Relaxed structures: Hf5Ge3

The amount of Al in Hf5Ge3 was varied, by putting it in place of one Ge atom in cells of 32 and 16 atoms. In each cell the atoms and the lattice relaxed.

Hf5Ge3 (P63/mcm), relaxed in PBE (GPAW):
{"group": "P6_3/mcm", "cell": {"a": 8.0, "c": 5.569}, "sites": [["Ge", "6g", 0, 0.39, 0.75], ["Hf", "4d", "1/3", "2/3", 0], ["Hf", "6g", 0, 0.2519, 0.25]]}

Hf5Ge3 (P63/mcm), relaxed in LAK (VASP):
{"group": "P6_3/mcm", "cell": {"a": 8.026, "c": 5.593}, "sites": [["Ge", "6g", 0, 0.3899, 0.75], ["Hf", "4d", "1/3", "2/3", 0], ["Hf", "6g", 0, 0.2529, 0.25]]}

Al substituting for Ge in Hf5Ge3 (P63/mcm), 8.33% Al, relaxed in PBE (GPAW):
{"group": "Amm2", "cell": {"a": 11.155, "b": 13.881, "c": 8.005}, "sites": [["Al", "2b", 0.5, 0, 0.6048], ["Ge", "2a", 0, 0, 0.6104], ["Ge", "4c", 0.2547, 0, 0.3928], ["Ge", "4d", 0, 0.1951, 0.195], ["Ge", "4e", 0.5, 0.1947, 0.1946], ["Ge", "8f", 0.249, 0.1948, 0.805], ["Hf", "2a", 0, 0, 0.2521], ["Hf", "2b", 0.5, 0, 0.2471], ["Hf", "4c", 0.2497, 0, 0.7511], ["Hf", "4d", 0, 0.1261, 0.8742], ["Hf", "4e", 0.5, 0.125, 0.8736], ["Hf", "8f", 0.1246, 0.1662, 0.4997], ["Hf", "8f", 0.2483, 0.1257, 0.1265], ["Hf", "8f", 0.3747, 0.1683, 0.4995]]}

Al substituting for Ge in Hf5Ge3 (P63/mcm), 8.33% Al, relaxed in LAK (VASP):
{"group": "Amm2", "cell": {"a": 11.196, "b": 13.926, "c": 8.032}, "sites": [["Al", "2b", 0.5, 0, 0.6047], ["Ge", "2a", 0, 0, 0.6106], ["Ge", "4c", 0.255, 0, 0.3929], ["Ge", "4d", 0, 0.1951, 0.1951], ["Ge", "4e", 0.5, 0.1947, 0.1944], ["Ge", "8f", 0.2488, 0.1948, 0.8051], ["Hf", "2a", 0, 0, 0.2529], ["Hf", "2b", 0.5, 0, 0.2484], ["Hf", "4c", 0.2499, 0, 0.7502], ["Hf", "4d", 0, 0.1265, 0.8739], ["Hf", "4e", 0.5, 0.1254, 0.873], ["Hf", "8f", 0.1244, 0.1662, 0.4997], ["Hf", "8f", 0.2485, 0.1261, 0.1269], ["Hf", "8f", 0.3745, 0.1683, 0.4993]]}

Al substituting for Ge in Hf5Ge3 (P63/mcm), 16.7% Al, relaxed in PBE (GPAW):
16
Lattice="0 0 5.5871 8.0119 0 0 -4.0059 6.9514 0" pbc="T T T"
Hf 3.999 2.333 0.001
Hf -0.007 4.619 0.001
Hf 1.983 0 1.397
Al 4.854 0 1.397
Hf 7.003 1.741 1.397
Ge 1.558 2.708 1.397
Ge 5.564 4.243 1.397
Hf 2.997 5.21 1.397
Hf 3.999 2.333 2.792
Hf -0.007 4.619 2.792
Ge 3.164 0 4.19
Hf 6.042 0 4.19
Hf 1.016 1.745 4.19
Ge 6.45 2.705 4.19
Ge 2.444 4.246 4.19
Hf -2.99 5.207 4.19

Al substituting for Ge in Hf5Ge3 (P63/mcm), 16.7% Al, relaxed in LAK (VASP):
16
Lattice="0 0 5.6069 8.039 0 0 -4.0195 6.9729 0" pbc="T T T"
Hf 4.012 2.339 0.001
Hf -0.008 4.634 0.001
Hf 2.001 0 1.402
Al 4.871 0 1.402
Hf 7.023 1.75 1.402
Ge 1.563 2.716 1.402
Ge 5.583 4.257 1.402
Hf 3.004 5.223 1.402
Hf 4.012 2.339 2.802
Hf -0.008 4.634 2.802
Ge 3.176 0 4.205
Hf 6.055 0 4.205
Hf 1.022 1.756 4.205
Ge 6.472 2.714 4.205
Ge 2.453 4.259 4.205
Hf -2.997 5.217 4.205
